Relaxed structures: CoNi3SiGe3

Shear strain was applied to CoNi3SiGe3 between [100] and [010]. The strain is the decrease of the right angle between them, in hundredths of a radian. Indices refer to the conventional cell of the ordered crystal (Pm). Only the atoms relaxed in the strained cells.

CoNi3SiGe3 (Pm), relaxed in PBEsol (VASP):
{"group": "Pm", "cell": {"a": 5.283, "b": 3.323, "c": 5.779, "beta": 90.13}, "sites": [["Co", "1b", 0.4853, 0.5, 0.6867], ["Ge", "1a", 0.6861, 0, 0.9131], ["Ge", "1b", 0.3151, 0.5, 0.0794], ["Ge", "1b", 0.8104, 0.5, 0.4221], ["Ni", "1a", 0.0074, 0, 0.1944], ["Ni", "1a", 0.5009, 0, 0.3152], ["Ni", "1b", 0.9986, 0.5, 0.8032], ["Si", "1a", 0.1962, 0, 0.5857]]}

CoNi3SiGe3 (Pm), relaxed in r2SCAN (VASP):
{"group": "Pm", "cell": {"a": 5.263, "b": 3.341, "c": 5.829, "beta": 90.17}, "sites": [["Co", "1b", 0.4866, 0.5, 0.6885], ["Ge", "1a", 0.6864, 0, 0.9147], ["Ge", "1b", 0.3145, 0.5, 0.0778], ["Ge", "1b", 0.8097, 0.5, 0.4234], ["Ni", "1a", 0.0063, 0, 0.1977], ["Ni", "1a", 0.4996, 0, 0.3135], ["Ni", "1b", 0.9997, 0.5, 0.8001], ["Si", "1a", 0.1971, 0, 0.5844]]}

CoNi3SiGe3 (Pm), relaxed in PBE (SIESTA):
{"group": "Pm", "cell": {"a": 5.406, "b": 3.342, "c": 5.88, "beta": 90.17}, "sites": [["Co", "1b", 0.4836, 0.5, 0.6861], ["Ge", "1a", 0.6881, 0, 0.9133], ["Ge", "1b", 0.3153, 0.5, 0.079], ["Ge", "1b", 0.8089, 0.5, 0.4228], ["Ni", "1a", 0.008, 0, 0.1948], ["Ni", "1a", 0.4985, 0, 0.3174], ["Ni", "1b", 0.0017, 0.5, 0.802], ["Si", "1a", 0.1959, 0, 0.5845]]}

CoNi3SiGe3 (Pm), +2.25% shear strain between [100] and [010], relaxed in PBEsol (VASP):
8
Lattice="5.2829 0.0597 -0.001 -0.0372 -3.3231 0 0.0123 0.0001 -5.7791" pbc="T T T"
Ge 1.658 -1.639 -5.321
Ni 0.049 0.001 -4.656
Ni 2.617 -3.292 -3.958
Ge 4.27 -1.613 -3.34
Si 1.004 -3.31 -2.395
Co 2.549 -1.633 -1.811
Ni 5.259 -1.604 -1.138
Ge 3.625 0.036 -0.502

CoNi3SiGe3 (Pm), +2.25% shear strain between [100] and [010], relaxed in PBE (SIESTA):
8
Lattice="5.4079 0.06 -0.0026 -0.0381 -3.3411 0 0.0143 0.0001 -5.8804" pbc="T T T"
Ge 1.701 -1.648 -5.416
Ni 0.056 0 -4.735
Ni 2.667 -3.311 -4.016
Ge 4.364 -1.621 -3.397
Si 1.027 -3.327 -2.444
Co 2.601 -1.64 -1.848
Ni -0.007 -1.674 -1.163
Ge 3.721 0.037 -0.511

CoNi3SiGe3 (Pm), +4.5% shear strain between [100] and [010], relaxed in PBEsol (VASP):
8
Lattice="5.2829 0.1193 -0.001 -0.0745 -3.3231 0 0.0123 0.0003 -5.7791" pbc="T T T"
Ge 1.641 -1.616 -5.323
Ni -0.027 -3.321 -4.656
Ni 2.579 -3.261 -3.958
Ge 4.253 -1.565 -3.337
Si 0.966 -3.297 -2.397
Co 2.531 -1.604 -1.812
Ni 5.242 -1.547 -1.137
Ge 3.623 0.073 -0.5

CoNi3SiGe3 (Pm), +4.5% shear strain between [100] and [010], relaxed in PBE (SIESTA):
8
Lattice="5.4079 0.12 -0.0026 -0.0762 -3.3411 0 0.0143 0.0003 -5.8804" pbc="T T T"
Ge 1.686 -1.623 -5.417
Ni 0.049 0.001 -4.733
Ni 2.627 -3.277 -4.017
Ge 4.347 -1.576 -3.394
Si 0.989 -3.313 -2.446
Co 2.583 -1.614 -1.85
Ni -0.023 -1.671 -1.161
Ge 3.718 0.07 -0.511

CoNi3SiGe3 (Pm), +6.75% shear strain between [100] and [010], relaxed in PBEsol (VASP):
8
Lattice="5.2829 0.179 -0.001 -0.1117 -3.3231 0 0.0123 0.0004 -5.7791" pbc="T T T"
Ge 1.626 -1.591 -5.326
Ni -0.067 -3.32 -4.657
Ni 2.54 -3.229 -3.958
Ge 4.237 -1.516 -3.334
Si 0.927 -3.284 -2.401
Co 2.514 -1.576 -1.813
Ni 5.225 -1.489 -1.135
Ge 3.62 0.108 -0.498

CoNi3SiGe3 (Pm), +6.75% shear strain between [100] and [010], relaxed in r2SCAN (VASP):
8
Lattice="5.2629 0.18 -0.0028 -0.1113 -3.3417 0.0001 0.0142 0.0004 -5.8284" pbc="T T T"
Ge 1.618 -1.602 -5.38
Ni 0.04 -0.004 -4.678
Ni 2.525 -3.251 -4.002
Ge 4.218 -1.529 -3.358
Si 0.93 -3.298 -2.428
Co 2.512 -1.58 -1.819
Ni -0.051 -1.671 -1.162
Ge 3.608 0.11 -0.494

CoNi3SiGe3 (Pm), +6.75% shear strain between [100] and [010], relaxed in PBE (SIESTA):
8
Lattice="5.4079 0.1799 -0.0026 -0.1144 -3.3411 0.0001 0.0143 0.0004 -5.8804" pbc="T T T"
Ge 1.668 -1.601 -5.419
Ni -0.065 -3.336 -4.736
Ni 2.586 -3.25 -4.019
Ge 4.332 -1.524 -3.387
Si 0.948 -3.302 -2.45
Co 2.565 -1.586 -1.851
Ni -0.041 -1.677 -1.158
Ge 3.716 0.112 -0.509
